Crystal record: Ni5Cu3Au (Imm2)

This crystal was modelled from Ni5Cu4 (I4/mmm) by replacing 25% of the Cu by Au in an ordered pattern.

How was it computed?
PBEsol: plane-wave DFT (VASP), gave the structure
MACE-MPA-0: machine-learned potential, relaxed for itself

Computing times, on virtual CPUs of a shared Intel Xeon server
Method | k-points | One run
PBEsol (VASP) | 9×9×9 | 4.3 min on 8 CPUs
MACE-MPA-0 | n/a | under 1 s on 1 CPU
One run is the wall time to compute the 9-atom cell from scratch, at fixed geometry with those k-points, plus any analysis of its bands, orbitals and charges, which differs between methods.

The density of states is a broadened average over interpolated bands, and can be 20% or more from the value at the Fermi level itself. The spins were started parallel, and another order may lie lower.

Where are the atoms?
The crystal is orthorhombic (Imm2). Its primitive cell in POSCAR format:
Ni5Cu3Au
1.0
-3.7972 3.7962 1.7842
3.7972 -3.7962 1.7842
3.7972 3.7962 -1.7842
Ni Au Cu
5 1 3
Direct
0 0.9938 0.9938
0.3405 0.3353 0.6759
0.6701 0.6594 0.3295
0.3299 0.6594 0.9893
0.6595 0.3353 0.9948
0 0.3319 0.3319
0 0.674 0.674
0.3247 0.0054 0.3301
0.6753 0.0054 0.6807

What does the calculation predict?
Property | PBEsol | MACE-MPA-0
Formation energy (eV/atom) | 0.045 | 0.048
Spin moment per atom (μB) | 0.18 | n/a
Volume per atom (Å³) | 11.43 | 12.05
Bulk modulus (GPa) | n/a | 162
Density of states within 0.4 eV of E_F (states/eV per atom) | 1.43 | n/a

It has no band gap in PBEsol, and the states at the Fermi level are mainly Ni d.

What is known of its stability?
At 0 K, MACE-MPA-0 finds no imaginary vibration in a supercell of 72 atoms. In PBEsol it is unstable against its elements.